Crystal record: Sc2GeTe (R3m)

The starting structure is a calculated one from the Alexandria database (agm005102799).

How was it computed?
The geometry is from r2SCAN (our DFT code, 500 eV cutoff) under symmetry constraints. Values from PBEsol (our DFT code) follow a separate relaxation.

Computing times, on virtual CPUs of a shared AMD EPYC server
Method | k-points | One run
r2SCAN (our DFT code) | 10×10×10 | 72 s on 1 CPU
PBEsol (our DFT code) | 10×10×10 | 40 s on 1 CPU
LAK (VASP) | 10×10×10 | not given
HSE06 (our DFT code) | 8×8×8 | 64 s on 4 CPUs
One run is the wall time to compute the 4-atom cell from scratch, at fixed geometry with those k-points, plus any analysis of its bands, orbitals and charges, which differs between methods.

The plasma energy is the unscreened one, from the bands' slopes on the Fermi surface, which was sampled on a fine grid of its own, and not on the k-mesh. It is not the plasmon's energy, which is shifted by transitions between bands. Among metals that have been measured, Drude fits to optical data mostly come within 10% of such values for simple and noble metals. They are up to about 40% lower for transition metals and their compounds, and lower still for strongly correlated ones. The mean over directions is a root mean square. The resistivity is only the part that phonons cause in a perfect, ordered crystal, by the Boltzmann equation with harmonic phonons and no thermal expansion. In tests, half of 74 compounds measured 1.1 to 2 times r2SCAN's value, or 1.2 to 2.1 times PBEsol's, in part from their defects. A quarter measured more, carbides often several times as much, and a few about a third less than was computed. The mean over directions is the inverse of the mean conductivity, and is near a polycrystal's value.

Where are the atoms?
The crystal is trigonal (R3m). Its primitive cell in POSCAR format:
Sc2GeTe
1.0
2.0028 3.4689 0
-2.0028 3.4689 0
0 -2.3126 6.8035
Sc Ge Te
2 1 1
Direct
0.0004 0.0004 0.0012
0.8094 0.8094 0.4281
0.4073 0.4073 0.2218
0.2369 0.2369 0.7108

What does the calculation predict?
Formation energy (eV/atom): r2SCAN gives −1.129, PBEsol gives −1.011
Volume per atom (Å³): r2SCAN gives 23.63, PBEsol gives 22.70
Resistivity from phonons at 300 K (mean over directions), in μΩ cm: PBEsol gives 32.5
Drude plasma energy (mean over directions), in eV: r2SCAN gives 1.83, PBEsol gives 2.54

It has no band gap in r2SCAN, and the states at the Fermi level are mainly Sc d. It has none in HSE06 either.

What is known of its stability?
At 0 K, r2SCAN finds no imaginary vibration in a supercell of 256 atoms.